Relaxed structures: TiNiGe2

Films of TiNiGe2 were cut with (010) or (100) faces. Each has the bulk's composition, and bare surfaces. Indices refer to the conventional cell of the ordered crystal (Pmn21). The in-plane lattice was held at the bulk's, and all atoms relaxed.

TiNiGe2 (Pmn21), relaxed in LDA (SIESTA):
{"group": "Pmn2_1", "cell": {"a": 3.845, "b": 5.758, "c": 5.092}, "sites": [["Ge", "2a", 0, 0.3983, 0.1472], ["Ge", "2a", 0, 0.8392, 0.342], ["Ni", "2a", 0, 0.3554, 0.6646], ["Ti", "2a", 0, 0.8627, 0.8463]]}

The (010) surface of TiNiGe2 (Pmn21), 11.5 Å film, relaxed in r2SCAN (VASP):
16
Lattice="5.1594 0 0 0 3.859 0 0 0 23.0634" pbc="T T F"
Ge 4.376 1.93 6.291
Ti 1.873 1.93 6.818
Ni 3.363 0 7.671
Ge 0.584 0 7.98
Ge 3.398 1.93 9.102
Ni 0.89 1.93 9.449
Ge 1.776 0 10.541
Ti 4.377 0 10.75
Ti 1.798 1.93 12.313
Ge 4.356 1.93 12.522
Ni 3.47 0 13.614
Ge 0.818 0 13.961
Ge 3.164 1.93 15.083
Ni 0.783 1.93 15.393
Ti 4.453 0 16.245
Ge 1.796 0 16.773

The (010) surface of TiNiGe2 (Pmn21), 11.5 Å film, relaxed in LDA (SIESTA):
16
Lattice="5.0923 0 0 0 3.8451 0 0 0 23.0634" pbc="T T F"
Ge 4.316 1.923 6.402
Ti 1.837 1.923 6.932
Ni 3.258 0 7.757
Ge 0.553 0 8.064
Ge 3.371 1.923 9.18
Ni 0.849 1.923 9.539
Ge 1.811 0 10.558
Ti 4.373 0 10.773
Ti 1.827 1.923 12.291
Ge 4.357 1.923 12.506
Ni 3.395 0 13.524
Ge 0.825 0 13.883
Ge 3.099 1.923 15
Ni 0.712 1.923 15.306
Ti 4.383 0 16.131
Ge 1.77 0 16.662

The (100) surface of TiNiGe2 (Pmn21), 7.7 Å film, relaxed in LDA (SIESTA):
16
Lattice="5.7603 0 0 0 5.0923 0 0 0 18.8069" pbc="T T F"
Ge 3.679 3.064 6.328
Ge 1.313 4.5 6.343
Ni 3.478 0.481 6.771
Ti 0.579 1.997 6.762
Ti 5.247 4.342 8.349
Ni 2.286 3.364 8.408
Ge 1.989 0.862 8.503
Ge 4.542 1.759 8.473
Ge 3.771 3.408 10.304
Ge 1.218 4.305 10.334
Ni 3.474 0.818 10.399
Ti 0.513 1.796 10.458
Ni 2.283 3.027 12.036
Ti 5.181 4.543 12.045
Ge 2.082 0.518 12.479
Ge 4.447 1.954 12.464
